Relaxed structures: B3N2As

Films of B3N2As with (100) faces were cut to different thicknesses. Each has the bulk's composition, and bare surfaces. Indices refer to the conventional cell of the ordered crystal (I-4m2). The in-plane lattice was held at the bulk's, and all atoms relaxed.

The (100) surface of B3N2As (I-4m2), 4.2 Å film, relaxed in r2SCAN (VASP):
18
Lattice="2.8454 0 0 0 12.1473 0 0 0 15.8328" pbc="T T F"
As 0 9.097 5.991
N 0 0.771 6.604
N 0 5.523 6.597
B 1.423 1.365 6.655
B 1.423 6.097 6.836
B 1.423 10.16 6.83
As 1.423 3.044 7.916
B 0 4.794 7.916
N 1.423 7.218 7.916
B 0 8.044 7.916
N 1.423 11.159 7.916
B 0 12.079 7.916
B 1.423 6.097 8.997
B 1.423 10.16 9.003
N 0 0.771 9.229
B 1.423 1.365 9.178
N 0 5.523 9.236
As 0 9.097 9.842

The (100) surface of B3N2As (I-4m2), 4.2 Å film, relaxed in PBEsol (Quantum ESPRESSO):
18
Lattice="2.8346 0 0 0 12.1421 0 0 0 15.8328" pbc="T T F"
As 0 9.074 5.984
N 0 0.774 6.608
N 0 5.535 6.596
B 1.417 1.359 6.662
B 1.417 6.103 6.839
B 1.417 10.135 6.851
As 1.417 3.053 7.916
B 0 4.804 7.916
N 1.417 7.226 7.916
B 0 8.044 7.916
N 1.417 11.161 7.916
B 0 12.065 7.916
B 1.417 6.103 8.994
B 1.417 10.135 8.982
N 0 0.774 9.224
B 1.417 1.359 9.17
N 0 5.535 9.236
As 0 9.074 9.849

The (100) surface of B3N2As (I-4m2), 5.7 Å film, relaxed in r2SCAN (VASP):
24
Lattice="2.8454 0 0 0 12.1473 0 0 0 17.2492" pbc="T T F"
As 0 9.161 6.196
B 1.423 1.319 6.574
N 0 5.541 6.567
N 0 0.72 6.669
B 1.423 6.094 6.846
B 1.423 10.2 7.078
As 1.423 3.088 7.519
B 0 4.456 7.636
N 1.423 7.089 7.986
B 0 7.947 7.999
B 0 12.114 7.978
N 1.423 11.229 8.117
N 0 5.155 9.132
N 0 1.016 9.263
B 1.423 1.873 9.25
B 1.423 6.041 9.271
B 1.423 10.529 9.613
As 0 9.161 9.73
B 0 4.126 10.171
B 0 0.021 10.403
N 1.423 6.794 10.58
B 0 7.392 10.675
N 1.423 11.614 10.682
As 1.423 3.087 11.053

The (100) surface of B3N2As (I-4m2), 5.7 Å film, relaxed in PBEsol (Quantum ESPRESSO):
24
Lattice="2.8346 0 0 0 12.1421 0 0 0 17.2492" pbc="T T F"
As 0 9.12 6.227
N 0 5.596 6.535
B 1.417 1.272 6.559
N 0 0.688 6.659
B 1.417 6.131 6.832
B 1.417 10.151 7.143
As 1.417 3.08 7.462
B 0 4.536 7.601
N 1.417 7.089 8.024
B 0 7.938 8.041
B 0 12.102 7.996
N 1.417 11.22 8.152
N 0 5.149 9.098
N 0 1.018 9.225
B 1.417 1.867 9.208
B 1.417 6.031 9.254
B 1.417 10.607 9.648
As 0 9.151 9.787
B 0 4.08 10.106
B 0 0.06 10.417
N 1.417 6.759 10.59
B 0 7.343 10.69
N 1.417 11.667 10.714
As 1.417 3.049 11.022

The (100) surface of B3N2As (I-4m2), 7.1 Å film, relaxed in r2SCAN (VASP):
30
Lattice="2.8454 0 0 0 12.1473 0 0 0 18.6655" pbc="T T F"
As 0 9.18 6.014
N 0 0.838 6.717
B 1.423 1.448 6.674
N 0 5.38 6.679
B 1.423 5.925 6.897
B 1.423 10.22 6.924
As 1.423 3.119 7.763
B 0 7.887 7.788
B 0 4.455 7.941
N 1.423 7.045 7.925
N 1.423 11.247 8
B 0 12.127 7.973
N 0 0.852 9.333
B 1.423 1.73 9.333
N 0 5.295 9.333
B 1.423 6.182 9.333
As 0 9.107 9.333
B 1.423 10.412 9.333
B 0 4.455 10.724
N 1.423 7.045 10.741
N 1.423 11.247 10.665
B 0 12.127 10.693
As 1.423 3.119 10.903
B 0 7.887 10.877
B 1.423 10.22 11.742
B 1.423 5.925 11.768
N 0 0.838 11.948
B 1.423 1.448 11.991
N 0 5.38 11.987
As 0 9.18 12.652

The (100) surface of B3N2As (I-4m2), 7.1 Å film, relaxed in PBEsol (Quantum ESPRESSO):
30
Lattice="2.8346 0 0 0 12.1421 0 0 0 18.6655" pbc="T T F"
As 0 9.154 6.005
N 0 0.82 6.707
B 1.417 1.401 6.652
N 0 5.389 6.684
B 1.417 5.929 6.909
B 1.417 10.194 6.94
As 1.417 3.083 7.761
B 0 7.89 7.781
N 1.417 7.058 7.934
B 0 4.532 7.954
N 1.417 11.242 8.001
B 0 12.11 7.97
N 0 0.841 9.333
B 1.417 1.694 9.333
N 0 5.331 9.333
B 1.417 6.231 9.333
As 0 9.107 9.333
B 1.417 10.429 9.333
B 0 4.532 10.712
N 1.417 7.058 10.731
N 1.417 11.242 10.664
B 0 12.11 10.695
As 1.417 3.083 10.905
B 0 7.89 10.884
B 1.417 10.194 11.725
B 1.417 5.929 11.757
N 0 0.82 11.959
B 1.417 1.401 12.014
N 0 5.389 11.982
As 0 9.154 12.66

The (100) surface of B3N2As (I-4m2), 8.5 Å film, relaxed in r2SCAN (VASP):
36
Lattice="2.8454 0 0 0 12.1473 0 0 0 20.0819" pbc="T T F"
As 0 9.165 6.091
N 0 0.722 6.735
B 1.423 1.315 6.655
N 0 5.483 6.674
B 1.423 6.028 6.922
B 1.423 10.161 7.018
As 1.423 3.099 7.574
B 0 4.516 7.858
B 0 7.944 7.878
N 1.423 7.09 8.011
B 0 12.045 8.022
N 1.423 11.185 8.104
B 1.423 1.711 9.177
N 0 0.856 9.306
N 0 5.287 9.296
B 1.423 6.176 9.36
As 0 9.134 9.467
B 1.423 10.444 9.518
As 1.423 3.061 10.615
B 0 4.37 10.564
B 0 0.103 10.722
N 1.423 6.93 10.775
N 1.423 11.36 10.786
B 0 7.785 10.905
N 0 5.112 11.978
N 0 1.017 12.071
B 1.423 5.972 12.06
B 1.423 1.87 12.204
B 1.423 10.589 12.224
As 0 9.172 12.508
B 0 4.087 13.064
B 0 12.102 13.16
N 1.423 6.796 13.347
B 0 7.389 13.427
N 1.423 11.557 13.408
As 1.423 3.091 13.991

The (100) surface of B3N2As (I-4m2), 8.5 Å film, relaxed in PBEsol (Quantum ESPRESSO):
36
Lattice="2.8346 0 0 0 12.1421 0 0 0 20.0819" pbc="T T F"
As 0 9.13 6.086
N 0 0.704 6.742
B 1.417 1.286 6.67
N 0 5.504 6.663
B 1.417 6.032 6.93
B 1.417 10.121 7.067
As 1.417 3.098 7.561
B 0 4.57 7.863
B 0 7.939 7.888
N 1.417 7.097 8.03
B 0 12.026 8.032
N 1.417 11.175 8.126
B 1.417 1.692 9.159
N 0 0.855 9.3
N 0 5.307 9.29
B 1.417 6.19 9.358
As 0 9.131 9.487
B 1.417 10.457 9.54
B 0 4.386 10.542
As 1.417 3.06 10.595
B 0 0.119 10.724
N 1.417 6.926 10.781
N 1.417 11.378 10.792
B 0 7.763 10.923
N 0 5.104 11.956
B 1.417 5.955 12.05
N 0 1.026 12.052
B 1.417 1.868 12.194
B 1.417 10.641 12.219
As 0 9.169 12.521
B 0 4.05 13.015
B 0 12.103 13.151
N 1.417 6.775 13.34
B 0 7.357 13.412
N 1.417 11.575 13.418
As 1.417 3.059 13.996
